Computed properties of Au6InGe (I4/mmm)

The starting structure is a calculated one from the Alexandria database (agm005734921).

Structure relaxed by r2SCAN in the program VASP. Relaxed separately: PBEsol (GPAW), the machine-learned potential SevenNet-0 and BEEF-vdW (VASP).

Computing times, on virtual CPUs of a shared Intel Xeon server
Method | k-points | One run
r2SCAN (VASP) | 9×9×9 | not given
r2SCAN (GPAW) | 9×9×9 | 4.1 min on 8 CPUs
PBEsol (GPAW) | 9×9×9 | 2.5 min on 4 CPUs
BEEF-vdW (VASP) | 9×9×9 | not given
LAK (VASP) | 9×9×9 | not given
SevenNet-0 | n/a | under 1 s on 1 CPU
One run is the wall time to compute the 8-atom cell from scratch, at fixed geometry with those k-points, plus any analysis of its bands, orbitals and charges, which differs between methods.

BEEF-vdW is a GGA with nonlocal correlation for dispersion forces, fitted with surface chemistry in mind. The density of states is a broadened average over interpolated bands, and can be 20% or more from the value at the Fermi level itself.

The crystal is tetragonal (I4/mmm). Its primitive cell in POSCAR format:
Au6InGe
1.0
3.6265 -3.6266 -0.0205
3.6265 3.6266 -0.0205
-3.5948 0 5.6368
Ge In Au
1 1 6
Direct
0.5 0.5 0
0 0 0
0.253 0.253 0.5061
0.747 0.747 0.4939
0.8746 0.3746 0.7493
0.1254 0.6254 0.2507
0.6254 0.1254 0.2507
0.3746 0.8746 0.7493

At 0 K, SevenNet-0 finds a vibration that is very soft or unstable.

Formation energy (eV/atom): r2SCAN gives −0.013, PBEsol gives −0.057, SevenNet-0 gives −0.037, BEEF-vdW gives −0.015
Volume per atom (Å³): r2SCAN gives 18.47, PBEsol gives 18.04, SevenNet-0 gives 19.22, BEEF-vdW gives 19.56
Density of states at E_F (states/eV per atom): r2SCAN gives 0.30, PBEsol gives 0.30, BEEF-vdW gives 0.33

It has no band gap in r2SCAN, and the states at the Fermi level are mainly Au d and Au p.